Relaxed structures: TiSiN2O

Films of TiSiN2O with (010) faces were cut to different thicknesses. Each has the bulk's composition, and bare surfaces. Indices refer to the conventional cell of the ordered crystal (Cc). The in-plane lattice was held at the bulk's, and all atoms relaxed.

The (010) surface of TiSiN2O (Cc), 5.8 Å film, relaxed in PBEsol (Quantum ESPRESSO):
20
Lattice="5.0867 -0.0002 0 -0.0185 9.5483 0 0 0 18.2312" pbc="T T F"
O 1.585 4.668 6.376
Ti 1.096 6.44 6.71
N 4.454 6.573 6.936
N 4.626 2.83 7.158
Si 1.045 3.413 7.233
N 1.814 6.921 8.326
N 2.087 2.741 8.35
Si 3.754 3.102 8.562
Ti 3.669 6.387 8.599
O 3.828 4.666 9.106
O 1.275 9.44 9.126
Ti 1.135 1.613 9.632
Si 1.202 7.876 9.669
N 4.367 2.147 9.905
N 4.621 7.515 9.881
Si 3.58 8.187 10.998
N 2.074 7.604 11.073
N 1.92 1.799 11.296
Ti 3.648 1.665 11.521
O 4.119 9.442 11.855

The (010) surface of TiSiN2O (Cc), 8.7 Å film, relaxed in PBEsol (Quantum ESPRESSO):
30
Lattice="5.0867 -0.0002 0 -0.0185 9.5483 0 0 0 21.1349" pbc="T T F"
O 1.572 4.706 6.397
Ti 1.159 6.486 6.761
N 4.525 6.649 6.968
N 4.603 2.83 7.141
Si 1.013 3.435 7.221
N 2.051 2.733 8.319
N 1.882 6.95 8.395
Si 3.72 3.084 8.549
Ti 3.739 6.399 8.631
O 3.821 4.656 9.072
O 1.38 9.432 9.338
Ti 1.042 1.642 9.594
Si 1.21 7.853 9.727
N 4.298 2.073 9.857
N 4.642 7.456 9.976
N 2.099 7.456 11.159
N 1.755 2.073 11.278
Si 3.753 7.852 11.408
Ti 3.586 1.642 11.541
O 3.923 9.432 11.797
O 1.278 4.656 12.063
Ti 1.196 6.399 12.504
Si 1.177 3.084 12.586
N 4.425 6.95 12.74
N 4.594 2.733 12.816
Si 3.556 3.435 13.914
N 2.059 2.83 13.994
N 1.982 6.649 14.167
Ti 3.702 6.486 14.374
O 4.116 4.706 14.738

The (010) surface of TiSiN2O (Cc), 11.6 Å film, relaxed in PBEsol (Quantum ESPRESSO):
40
Lattice="5.0867 -0.0002 0 -0.0185 9.5483 0 0 0 24.0386" pbc="T T F"
O 1.6 4.721 6.416
Ti 1.147 6.499 6.754
N 4.511 6.658 6.951
N 4.627 2.853 7.124
Si 1.043 3.44 7.223
N 2.083 2.727 8.319
N 1.859 6.977 8.387
Si 3.754 3.099 8.538
Ti 3.718 6.412 8.611
O 3.825 4.67 9.059
O 1.371 9.447 9.372
Ti 1.096 1.664 9.628
Si 1.175 7.86 9.728
N 4.361 2.107 9.853
N 4.605 7.46 9.965
N 2.049 7.435 11.156
N 1.819 2.107 11.323
Si 3.708 7.83 11.41
Ti 3.652 1.646 11.536
O 3.894 9.417 11.765
O 1.36 4.642 12.274
Ti 1.1 6.42 12.502
Si 1.174 3.056 12.629
N 4.353 6.882 12.715
N 4.602 2.66 12.882
N 2.071 2.686 14.073
N 1.808 6.881 14.186
Si 3.728 3.086 14.31
Ti 3.63 6.438 14.411
O 3.923 4.673 14.667
O 1.273 9.444 14.98
Ti 1.184 1.638 15.428
Si 1.202 7.873 15.501
N 4.411 2.203 15.652
N 4.617 7.501 15.72
Si 3.577 8.214 16.815
N 2.074 7.627 16.914
N 1.977 1.884 17.088
Ti 3.7 1.725 17.285
O 4.134 9.495 17.623
